Computed properties of LaThN2I (P21/m)

The starting structure is a calculated one from the Alexandria database (agm005010560).

How was it computed?
Our DFT code relaxed the cell in HSE06, with our DFT code's soft PAW datasets, plane waves to 420 eV, Gaussian smearing of 0.02 eV. A copy was also relaxed with r2SCAN (our DFT code) and r2SCAN+SOC (our DFT code).

Computing times, on virtual CPUs of a shared AMD EPYC server
Method | k-points | One run
HSE06 (our DFT code) | 4×6×4 | 94 s on 4 CPUs
r2SCAN (our DFT code) | 4×6×4 | 84 s on 1 CPU
mTASK (VASP) | 4×6×4 | not given
r2SCAN+SOC (our DFT code) | 4×6×4 | 90 s on 2 CPUs
HISS+SOC (our DFT code) | 2×4×2 | 3.1 min on 4 CPUs
One run is the wall time to compute the 10-atom cell from scratch, at fixed geometry with those k-points, plus any analysis of its bands, orbitals and charges, which differs between methods. Semilocal runs correct the energies, forces and stresses of HISS+SOC (our DFT code) for a coarse k-mesh, and a single run's time leaves them out.

The formation energy's elemental references include the I2 molecule.

Where are the atoms?
The crystal is monoclinic (P21/m). Its primitive cell in POSCAR format:
LaThN2I
1.0
7.5594 0 0.0005
0 4.292 0
-2.2395 0 8.0168
N I La Th
4 2 2 2
Direct
0.9845 0.75 0.1118
0.0155 0.25 0.8882
0.9963 0.75 0.6335
0.0037 0.25 0.3665
0.5404 0.75 0.2519
0.4596 0.25 0.7481
0.1482 0.75 0.4157
0.8518 0.25 0.5843
0.1389 0.75 0.9056
0.8611 0.25 0.0944

What is known of its stability?
At 0 K, HSE06 finds no imaginary vibration at the zone centre.

What does the calculation predict?
Property | Method and value
Band gap (eV) | HSE06 gives 2.99, r2SCAN gives 2.46, r2SCAN+SOC gives 2.45
Formation energy (eV/atom) | HSE06 gives −1.810, r2SCAN gives −1.951, r2SCAN+SOC gives −1.943
Volume per atom (Å³) | HSE06 gives 26.01, r2SCAN gives 26.11, r2SCAN+SOC gives 26.08
Harmonic-mean electron mass (m_e) | r2SCAN+SOC gives 0.913

In HSE06 the gap is indirect. OptB88-vdW in the program VASP disagrees on the harmonic-mean electron mass, giving 0.383 m_e.